Relaxed structures: Ta3Ir4Al

In Ta3Ir4Al, every Al atom was replaced by Ti, Co or Ag. Each began in the structure of Ta3Ir4Al, and the atoms and the lattice relaxed within its symmetry.

Ta3Ir4Al (P4/mmm), relaxed in SOGGA (VASP):
{"group": "P4/mmm", "cell": {"a": 2.862, "c": 14.618}, "sites": [["Al", "1b", 0, 0, 0.5], ["Ir", "2h", 0.5, 0.5, 0.1298], ["Ir", "2h", 0.5, 0.5, 0.3907], ["Ta", "1a", 0, 0, 0], ["Ta", "2g", 0, 0, 0.2615]]}

Ta3Ir4Ti (P4/mmm), relaxed in PBEsol (VASP):
{"group": "P4/mmm", "cell": {"a": 2.866, "c": 14.964}, "sites": [["Ir", "2h", 0.5, 0.5, 0.1281], ["Ir", "2h", 0.5, 0.5, 0.3857], ["Ta", "1a", 0, 0, 0], ["Ta", "2g", 0, 0, 0.2559], ["Ti", "1b", 0, 0, 0.5]]}

Ta3Ir4Ti (P4/mmm), relaxed in SOGGA (VASP):
{"group": "P4/mmm", "cell": {"a": 2.859, "c": 14.927}, "sites": [["Ir", "2h", 0.5, 0.5, 0.128], ["Ir", "2h", 0.5, 0.5, 0.3857], ["Ta", "1a", 0, 0, 0], ["Ta", "2g", 0, 0, 0.256], ["Ti", "1b", 0, 0, 0.5]]}

Ta3Ir4Co (P4/mmm), spin-polarized, relaxed in PBEsol (VASP):
{"group": "P4/mmm", "cell": {"a": 2.822, "c": 14.913}, "sites": [["Co", "1b", 0, 0, 0.5], ["Ir", "2h", 0.5, 0.5, 0.13], ["Ir", "2h", 0.5, 0.5, 0.3903], ["Ta", "1a", 0, 0, 0], ["Ta", "2g", 0, 0, 0.2599]]}

Ta3Ir4Co (P4/mmm), spin-polarized, relaxed in SOGGA (VASP):
{"group": "P4/mmm", "cell": {"a": 2.815, "c": 14.871}, "sites": [["Co", "1b", 0, 0, 0.5], ["Ir", "2h", 0.5, 0.5, 0.13], ["Ir", "2h", 0.5, 0.5, 0.3906], ["Ta", "1a", 0, 0, 0], ["Ta", "2g", 0, 0, 0.26]]}

Ta3Ir4Ag (P4/mmm), relaxed in PBEsol (VASP):
{"group": "P4/mmm", "cell": {"a": 2.874, "c": 15.181}, "sites": [["Ag", "1b", 0, 0, 0.5], ["Ir", "2h", 0.5, 0.5, 0.1249], ["Ir", "2h", 0.5, 0.5, 0.3682], ["Ta", "1a", 0, 0, 0], ["Ta", "2g", 0, 0, 0.2519]]}

Ta3Ir4Ag (P4/mmm), relaxed in SOGGA (VASP):
{"group": "P4/mmm", "cell": {"a": 2.864, "c": 15.144}, "sites": [["Ag", "1b", 0, 0, 0.5], ["Ir", "2h", 0.5, 0.5, 0.125], ["Ir", "2h", 0.5, 0.5, 0.369], ["Ta", "1a", 0, 0, 0], ["Ta", "2g", 0, 0, 0.252]]}

Ta3Ir4Co (P4/mmm), held on the lattice of Ta3Ir4Al, spin-polarized, relaxed in r2SCAN (VASP):
{"group": "P4/mmm", "cell": {"a": 2.885, "c": 14.68}, "sites": [["Co", "1b", 0, 0, 0.5], ["Ir", "2h", 0.5, 0.5, 0.1296], ["Ir", "2h", 0.5, 0.5, 0.3899], ["Ta", "1a", 0, 0, 0], ["Ta", "2g", 0, 0, 0.261]]}

Ta3Ir4Co (P4/mmm), held on the lattice of Ta3Ir4Al, spin-polarized, relaxed in PBEsol (VASP):
{"group": "P4/mmm", "cell": {"a": 2.869, "c": 14.649}, "sites": [["Co", "1b", 0, 0, 0.5], ["Ir", "2h", 0.5, 0.5, 0.1302], ["Ir", "2h", 0.5, 0.5, 0.3911], ["Ta", "1a", 0, 0, 0], ["Ta", "2g", 0, 0, 0.2612]]}

Ta3Ir4Co (P4/mmm), held on the lattice of Ta3Ir4Al, spin-polarized, relaxed in SOGGA (VASP):
{"group": "P4/mmm", "cell": {"a": 2.862, "c": 14.617}, "sites": [["Co", "1b", 0, 0, 0.5], ["Ir", "2h", 0.5, 0.5, 0.1302], ["Ir", "2h", 0.5, 0.5, 0.3914], ["Ta", "1a", 0, 0, 0], ["Ta", "2g", 0, 0, 0.2613]]}
